Relaxed structures: NaBiO2

In NaBiO2, every Na atom was replaced by Li, K or Rb. Each began in the structure of NaBiO2, and the atoms and the lattice relaxed within its symmetry.

NaBiO2 (C2/c), relaxed in PBEsol (our DFT code) (doubtful):
{"group": "C2/c", "cell": {"a": 7.233, "b": 7.114, "c": 5.899, "beta": 126.7}, "sites": [["Bi", "4e", 0, 0.3804, 0.25], ["Na", "4e", 0, 0.1272, 0.75], ["O", "8f", 0.2145, 0.4186, 0.7445]]}

NaBiO2 (C2/c), relaxed in LDA (VASP):
{"group": "C2/c", "cell": {"a": 7.031, "b": 6.88, "c": 5.865, "beta": 125.96}, "sites": [["Bi", "4e", 0, 0.3743, 0.75], ["Na", "4e", 0, 0.1282, 0.25], ["O", "8f", 0.2201, 0.4106, 0.2432]]}

NaBiO2 (C2/c), relaxed in r2SCAN (our DFT code):
{"group": "C2/c", "cell": {"a": 7.376, "b": 7.228, "c": 5.884, "beta": 127.66}, "sites": [["Bi", "4e", 0, 0.3819, 0.25], ["Na", "4e", 0, 0.1273, 0.75], ["O", "8f", 0.2114, 0.4238, 0.7491]]}

LiBiO2 (C2/c), relaxed in PBEsol (our DFT code) (doubtful):
{"group": "C2/c", "cell": {"a": 7.849, "b": 7.454, "c": 5.35, "beta": 129.97}, "sites": [["Bi", "4e", 0, 0.3556, 0.75], ["Li", "4e", 0, 0.0538, 0.25], ["O", "8f", 0.1498, 0.1561, 0.1072]]}

LiBiO2 (C2/c), relaxed in r2SCAN (our DFT code):
{"group": "C2/c", "cell": {"a": 7.795, "b": 7.552, "c": 5.351, "beta": 129.19}, "sites": [["Bi", "4e", 0, 0.3529, 0.75], ["Li", "4e", 0, 0.0518, 0.25], ["O", "8f", 0.1458, 0.1571, 0.1015]]}

RbBiO2 (C2/c), relaxed in LDA (VASP):
{"group": "C2/c", "cell": {"a": 7.924, "b": 7.983, "c": 5.945, "beta": 124.0}, "sites": [["Bi", "4e", 0, 0.394, 0.25], ["O", "8f", 0.1871, 0.4364, 0.7137], ["Rb", "4e", 0, 0.1308, 0.75]]}
